Computed properties of CaPb3Te4 (Pm-3m)

CaPb3Te4 was built from CaTe (Fm-3m) by replacing 75% of the Ca by Pb in an ordered pattern.

Structure relaxed by PBEsol in the program VASP. Relaxed separately: the machine-learned potential PET-OMAD-S.

Computing times, on virtual CPUs of a shared server
Method | k-points | One run
PBEsol (VASP) | 4×4×4 | 76 s on 1 CPU
PET-OMAD-S | n/a | under 1 s on 1 CPU
One run is the wall time to compute the 8-atom cell from scratch, at fixed geometry with those k-points, plus any analysis of its bands, orbitals and charges, which differs between methods.

Spin-orbit coupling is left out of the properties listed below, though the crystal holds Pb and Te. The thermal expansion is from quasi-harmonic theory to first order, for the perfect crystal. Against 85 measured crystals, PBEsol's mean coefficient was typically 8% off in insulators and 12% in metals, mostly too low, and one time in ten a quarter off or more. The phonons were computed in supercells, with k-meshes of their own. The learned potential's expansion is only a rough guide: typically 10% off PBEsol's, and at times a third or more.

The crystal is cubic, Pm-3m (No. 221), with a = 6.419 Å. Its sites are Pb 3d (0, 0, 1/2); Ca 1b (1/2, 1/2, 1/2); Te 3c (0, 1/2, 1/2), 1a (0, 0, 0).

Property | PBEsol | PET-OMAD-S
Band gap (eV) | 0.73 | n/a
Formation energy (eV/atom) | −0.683 | −0.687
Volume per atom (Å³) | 33.05 | 33.01
Mean linear thermal expansion coefficient at 300 K (10⁻⁶/K) | 18.0 | 21.1

In PBEsol the gap is direct in this ordered cell; the valence edge is mainly Te p and Pb s; the conduction edge is mainly Pb p and Te s.

At 0 K, PBEsol finds no imaginary vibration at the zone centre.